Computed properties of Fe5Co3Pd2 (C2/m)

Fe5Co3Pd2 was derived from Fe5Co3Ni2 (C2/m; itself made from CoFe by substitution) by replacing Ni by Pd.

r2SCAN: meta-GGA DFT (VASP), gave the structure
PBEsol: plane-wave DFT (VASP), relaxed for itself
MACE-MPA-0: machine-learned potential, relaxed for itself

Computing times, on virtual CPUs of a shared Intel Xeon server
Method | k-points | One run
r2SCAN (VASP) | 8×8×7 | not given
PBEsol (VASP) | 8×8×7 | not given
MACE-MPA-0 | n/a | under 1 s on 1 CPU
PBEsol+DMFT (w2dynamics) | 10×8×10 | 32 min on 16 CPUs
One run is the wall time to compute the 10-atom cell from scratch, at fixed geometry with those k-points, plus any analysis of its bands, orbitals and charges, which differs between methods. DMFT's k-points and times are for primitive cells, which can have fewer atoms, and one run covers its bands and all the iterations of its loop.

The cell's proportions changed by 31% as it relaxed. r2SCAN tends to overstate a metal's moments. The density of states is a broadened average over interpolated bands, and can be 20% or more from the value at the Fermi level itself. The spins were started parallel, and another order may lie lower.

{"space_group": "C2/m (No. 12)", "abc_angstrom": [13.359, 3.939, 5.1], "angles": [90, 112.3, 90], "sites": [["Fe", "4i", 0.3019, 0, 0.432], ["Fe", "4i", 0.0926, 0, 0.7478], ["Fe", "2b", 0, 0.5, 0], ["Co", "2d", 0, 0.5, 0.5], ["Co", "4i", 0.0947, 0, 0.2672], ["Pd", "4i", 0.6939, 0, 0.0667]]}

At 0 K, MACE-MPA-0 finds no imaginary vibration in a supercell of 80 atoms.

Property | r2SCAN | PBEsol | MACE-MPA-0
Formation energy (eV/atom) | −0.096 | 0.042 | 0.023
Spin moment per atom (μB) | 2.10 | 1.91 | n/a
Volume per atom (Å³) | 12.41 | 11.88 | 12.64
Bulk modulus (GPa) | n/a | n/a | 169
Density of states within 0.4 eV of E_F (states/eV per atom) | 0.54 | 0.87 | n/a

It has no band gap in r2SCAN. The force field EAM has no result, as it relaxes the crystal to another structure. Dynamical mean-field theory (PBEsol+DMFT in w2dynamics; U = 7.3 eV and J = 0.88 eV on Co d; U = 6.6 eV and J = 0.82 eV on Fe d; U = 5.1 eV and J = 0.7 eV on Pd d) describes the paramagnet at 600 K. Such results depend on U and J. The paramagnet is a bad metal, in which d electrons of Fe scatter too strongly to form quasiparticles, so it has no mass enhancement. It has unscreened d moments of up to 2.6 μB.